CsRb2LiF4 (Imm2)

CsRb2LiF4 was modelled from Cs3AgF4 (Immm) by replacing 66.7% of the Cs by Rb in an ordered pattern, then replacing Ag by Li.

The geometry is from r2SCAN (500 eV cutoff) under symmetry constraints. Values from the hybrid HSE06 and PBEsol follow a separate relaxation.

Computing times, on virtual CPUs of a shared AMD EPYC server
Method | k-points | One run
r2SCAN | 6×6×6 | 75 s on 1 CPU
PBEsol | 6×6×6 | 45 s on 1 CPU
r2SCAN+D3(BJ) | 6×6×6 | 41 s on 1 CPU
PBE0 | 4×4×4 | 94 s on 1 CPU
HSE06 | 4×4×4 | 94 s on 1 CPU
One run is the wall time to compute the 8-atom cell from scratch, at fixed geometry with those k-points, plus any analysis of its bands, orbitals and charges, which differs between methods. Semilocal runs correct the energies, forces and stresses of PBE0 and HSE06 for a coarse k-mesh, and a single run's time leaves them out.

The HSE06 k-mesh is coarse, which can put its gap about 0.05 eV off.

The crystal is orthorhombic (Imm2). Its primitive cell in JSON:
{"lattice_angstrom": [[-3.8894, 0.0, 0.0], [0.0, 6.3961, 0.0], [1.9447, -3.1981, -6.502]], "species": ["F", "F", "F", "F", "Li", "Rb", "Rb", "Cs"], "fractional": [[0.6073, 0.8218, 0.2146], [0.394, 0.166, 0.7881], [0.6073, 0.3927, 0.2146], [0.394, 0.6221, 0.7881], [0.5014, 0.5014, 0.0027], [0.9996, 0.9996, 0.9991], [0.2178, 0.7178, 0.4355], [0.7787, 0.2787, 0.5573]]}

Cs has 6 F at 2.86 to 2.88 Å; Li has 4 F at 1.94 to 2.02 Å.

Property | r2SCAN | HSE06 | PBEsol
Band gap (eV) | 5.86 | 6.99 | 5.18
Formation energy (eV/atom) | −2.845 | −2.705 | −2.647
Volume per atom (Å³) | 20.22 | 20.80 | 19.93
Mean static permittivity | 7.2 | n/a | 8.6
Bulk modulus (GPa) | n/a | 27 | 29
Harmonic-mean electron mass (m_e) | 0.512 | 0.505 | 0.488

In r2SCAN the gap is direct; the valence edge is mainly F p; the conduction edge is mainly Rb s and Cs s.

At 0 K, r2SCAN finds no imaginary vibration at the zone centre.